Relaxed structures: Hf2Cu3Ga

The amount of Ag in Hf2Cu3Ga was varied, by putting it in place of one Cu atom (site 1 of 2) in cells of 36, 24 and 12 atoms. In each cell the atoms and the lattice relaxed.

Hf2Cu3Ga (Fmmm), relaxed in HSE06:
{"group": "Fmmm", "cell": {"a": 6.048, "b": 8.521, "c": 14.788}, "sites": [["Cu", "8i", 0, 0, 0.1665], ["Cu", "16m", 0, 0.2495, 0.417], ["Ga", "8i", 0, 0, 0.3337], ["Hf", "8f", 0.25, 0.25, 0.25], ["Hf", "8g", 0.2449, 0, 0]]}

Ag substituting for Cu (site 1 of 2) in Hf2Cu3Ga (Fmmm), 5.56% Ag, relaxed in r2SCAN (doubtful: the cells may differ in a second way, such as a distortion that only some of them made, so their differences needn't come from the stated change):
{"group": "Fmm2", "cell": {"a": 8.456, "b": 18.114, "c": 14.694}, "sites": [["Ag", "4a", 0, 0, 0.8314], ["Cu", "4a", 0, 0, 0.5006], ["Cu", "8c", 0, 0.1578, 0.3325], ["Cu", "8c", 0, 0.1729, 0.0003], ["Cu", "8d", 0.2417, 0, 0.2477], ["Cu", "8d", 0.2499, 0, 0.0846], ["Cu", "16e", 0.2488, 0.1594, 0.7492], ["Cu", "16e", 0.2499, 0.1727, 0.0836], ["Ga", "4a", 0, 0, 0.0037], ["Ga", "4a", 0, 0, 0.3335], ["Ga", "8c", 0, 0.1584, 0.8336], ["Ga", "8c", 0, 0.1765, 0.4999], ["Hf", "8b", 0.25, 0.25, 0.4062], ["Hf", "8c", 0, 0.0828, 0.6585], ["Hf", "8c", 0, 0.0861, 0.1647], ["Hf", "8c", 0, 0.2483, 0.1735], ["Hf", "16e", 0.2434, 0.0844, 0.4241]]}

Ag substituting for Cu (site 1 of 2) in Hf2Cu3Ga (Fmmm), 5.56% Ag, relaxed in PBEsol (doubtful: the cells may differ in a second way, such as a distortion that only some of them made, so their differences needn't come from the stated change):
{"group": "Fmm2", "cell": {"a": 8.47, "b": 17.675, "c": 14.71}, "sites": [["Ag", "4a", 0, 0, 0.8319], ["Cu", "4a", 0, 0, 0.5002], ["Cu", "8c", 0, 0.1597, 0.3328], ["Cu", "8c", 0, 0.1711, 0.0002], ["Cu", "8d", 0.2424, 0, 0.2478], ["Cu", "8d", 0.25, 0, 0.0842], ["Cu", "16e", 0.2491, 0.1607, 0.7494], ["Cu", "16e", 0.2496, 0.1717, 0.0835], ["Ga", "4a", 0, 0, 0.0038], ["Ga", "4a", 0, 0, 0.3331], ["Ga", "8c", 0, 0.1603, 0.8334], ["Ga", "8c", 0, 0.1751, 0.5003], ["Hf", "8b", 0.25, 0.25, 0.4087], ["Hf", "8c", 0, 0.0826, 0.6596], ["Hf", "8c", 0, 0.0862, 0.1652], ["Hf", "8c", 0, 0.2486, 0.1723], ["Hf", "16e", 0.2439, 0.0842, 0.4226]]}

Ag substituting for Cu (site 1 of 2) in Hf2Cu3Ga (Fmmm), 8.33% Ag, relaxed in r2SCAN:
24
Lattice="-6.0141 0 0 0 -4.2494 -7.3812 0 -4.2494 7.3812" pbc="T T T"
Hf -4.549 -4.249 -7.376
Hf -1.465 -4.249 -7.376
Ga -3.007 -4.249 -4.917
Cu 0 -4.249 -4.935
Hf -4.52 -6.341 -3.656
Hf -1.494 -6.341 -3.656
Hf -4.52 -2.158 -3.656
Hf -1.494 -2.158 -3.656
Cu -3.007 -4.249 -2.457
Ga 0 -4.249 -2.463
Cu -3.007 -6.372 -1.228
Cu 0 -6.38 -1.214
Cu -3.007 -2.127 -1.228
Cu 0 -2.119 -1.214
Hf -4.489 -4.249 -0.063
Hf -1.525 -4.249 -0.063
Cu -3.007 -6.444 1.184
Cu 0 -6.365 1.232
Cu -3.007 -2.055 1.184
Cu 0 -2.134 1.232
Ag -3.007 -4.249 2.433
Ga 0 -4.249 2.456
Cu 0 -4.249 4.928
Ga -3.007 -4.249 4.984

Ag substituting for Cu (site 1 of 2) in Hf2Cu3Ga (Fmmm), 8.33% Ag, relaxed in PBEsol:
24
Lattice="-5.8598 0 0 0 -4.2551 -7.3943 0 -4.2551 7.3943" pbc="T T T"
Hf -4.432 -4.255 -7.387
Hf -1.428 -4.255 -7.387
Ga -2.93 -4.255 -4.931
Cu 0 -4.255 -4.94
Hf -4.403 -6.347 -3.667
Hf -1.456 -6.347 -3.667
Hf -4.403 -2.163 -3.667
Hf -1.456 -2.163 -3.667
Cu -2.93 -4.255 -2.464
Ga 0 -4.255 -2.463
Cu -2.93 -6.381 -1.232
Cu 0 -6.391 -1.219
Cu -2.93 -2.129 -1.232
Cu 0 -2.119 -1.219
Hf -4.372 -4.255 -0.057
Hf -1.488 -4.255 -0.057
Cu -2.93 -6.446 1.19
Cu 0 -6.375 1.235
Cu -2.93 -2.065 1.19
Cu 0 -2.135 1.235
Ag -2.93 -4.255 2.445
Ga 0 -4.255 2.456
Cu 0 -4.255 4.932
Ga -2.93 -4.255 4.995

Ag substituting for Cu (site 1 of 2) in Hf2Cu3Ga (Fmmm), 16.7% Ag, relaxed in r2SCAN:
12
Lattice="2.9961 4.2763 0 -2.9961 4.2763 0 2.9961 0 7.4675" pbc="T T T"
Cu 0 2.215 1.203
Cu 0 6.338 1.203
Ga 0 4.276 2.488
Ag 2.996 4.276 2.453
Hf 1.498 2.138 3.809
Hf 1.498 6.415 3.809
Cu 0 4.276 4.979
Ga 2.996 4.276 5.033
Cu 2.996 2.13 6.236
Cu 2.996 6.423 6.236
Hf 1.474 4.276 7.411
Hf 4.518 4.276 7.411

Ag substituting for Cu (site 1 of 2) in Hf2Cu3Ga (Fmmm), 16.7% Ag, relaxed in PBEsol:
12
Lattice="2.8885 4.2991 0 -2.8885 4.2991 0 2.8885 0 7.502" pbc="T T T"
Cu 0 2.218 1.215
Cu 0 6.38 1.215
Ga 0 4.299 2.495
Ag 2.888 4.299 2.471
Hf 1.444 2.15 3.818
Hf 1.444 6.449 3.818
Cu 0 4.299 5
Ga 2.888 4.299 5.055
Cu 2.888 2.141 6.265
Cu 2.888 6.457 6.265
Hf 1.42 4.299 7.449
Hf 4.357 4.299 7.449

Ag substituting for Cu (site 1 of 2) in Hf2Cu3Ga (Fmmm), 16.7% Ag, relaxed in HSE06:
12
Lattice="2.9999 4.326 0 -2.9999 4.326 0 2.9999 0 7.5467" pbc="T T T"
Cu 0 2.237 1.22
Cu 0 6.415 1.22
Ga 0 4.326 2.516
Ag 3 4.326 2.482
Hf 1.5 2.163 3.842
Hf 1.5 6.489 3.842
Cu 0 4.326 5.032
Ga 3 4.326 5.082
Cu 3 2.159 6.3
Cu 3 6.493 6.3
Hf 1.479 4.326 7.494
Hf 4.52 4.326 7.494
